Relaxed structures: LaBO3

In LaBO3, every La atom was replaced by Sc, In or Sb. Each began in the structure of LaBO3, and the atoms and the lattice relaxed within its symmetry.

InBO3 (P21/m), held on the lattice of LaBO3, relaxed in PBE (VASP):
{"group": "P2_1/m", "cell": {"a": 4.189, "b": 5.129, "c": 6.429, "beta": 108.38}, "sites": [["B", "2e", 0.0128, 0.75, 0.7325], ["In", "2e", 0.4774, 0.75, 0.205], ["O", "2e", 0.2826, 0.25, 0.4378], ["O", "4f", 0.1638, 0.5228, 0.8454]]}
